Relaxed structures: Ni3Sn2S2

The amount of P in Ni3Sn2S2 was varied, by putting it in place of one S atom in cells of 28 and 14 atoms. In each cell the atoms and the lattice relaxed.

P substituting for S in Ni3Sn2S2 (R-3m), 12.5% P, relaxed in PBE (VASP):
{"group": "R3m", "cell": {"a": 11.034, "c": 13.295}, "sites": [["Ni", "9b", 0.0818, 0.1635, 0.6676], ["Ni", "9b", 0.1671, 0.0836, 0.3329], ["Ni", "18c", 0.0832, 0.415, 0.6675], ["P", "3a", 0, 0, 0.7833], ["S", "3a", 0, 0, 0.2214], ["S", "9b", 0.0007, 0.5004, 0.7791], ["S", "9b", 0.0008, 0.5004, 0.2204], ["Sn", "3a", 0, 0, 0.4993], ["Sn", "3a", 0, 0, 0.9901], ["Sn", "9b", 0.0075, 0.5038, 0.4997], ["Sn", "9b", 0.1673, 0.3345, 0.3339]]}

P substituting for S in Ni3Sn2S2 (R-3m), 25% P, relaxed in PBE (VASP):
14
Lattice="-2.7387 4.7436 0 5.4774 0 0 -2.7387 1.5812 -8.9079" pbc="T T T"
Sn 2.739 1.581 -8.738
S 0 3.162 -7.419
Sn -2.739 4.744 -6.66
P 2.739 1.581 -6.004
Ni -2.739 3.156 -4.481
Sn 0 3.162 -4.503
Ni -4.113 5.537 -4.481
Ni -1.364 5.537 -4.481
S -2.739 4.744 -2.923
Sn 2.739 1.581 -2.235
S 0 3.162 -1.523
Ni -1.365 2.375 0
Ni 1.365 2.375 0
Ni 0 4.738 0
